Relaxed structures: GeSiO4

Biaxial strain was applied to GeSiO4 in the (001) plane. Positive strain is tensile. Indices refer to the conventional cell of the ordered crystal (Cmmm). On the tetragonal axes of the simpler crystal in which Si and Ge aren't told apart, (001) is of the type {001}. The atoms and the rest of the lattice relaxed, so that the only stress is the imposed one.

GeSiO4 (Cmmm), -3% biaxial strain in the (001) plane, relaxed in r2SCAN (VASP):
{"group": "Cmmm", "cell": {"a": 5.866, "b": 5.929, "c": 2.828}, "sites": [["Ge", "2c", 0, 0.5, 0.5], ["O", "4g", 0.2049, 0.5, 0], ["O", "4j", 0, 0.1882, 0.5], ["Si", "2a", 0, 0, 0]]}

GeSiO4 (Cmmm), -3% biaxial strain in the (001) plane, other dimensions held, relaxed in r2SCAN (VASP):
{"group": "Cmmm", "cell": {"a": 5.866, "b": 5.929, "c": 2.776}, "sites": [["Ge", "2c", 0, 0.5, 0.5], ["O", "4g", 0.2052, 0.5, 0], ["O", "4j", 0, 0.1883, 0.5], ["Si", "2a", 0, 0, 0]]}

GeSiO4 (Cmmm), -3% biaxial strain in the (001) plane, other dimensions held, relaxed in PBEsol (Quantum ESPRESSO):
{"group": "Cmmm", "cell": {"a": 5.885, "b": 5.95, "c": 2.783}, "sites": [["Ge", "2c", 0, 0.5, 0.5], ["O", "4g", 0.2049, 0.5, 0], ["O", "4j", 0, 0.188, 0.5], ["Si", "2a", 0, 0, 0]]}
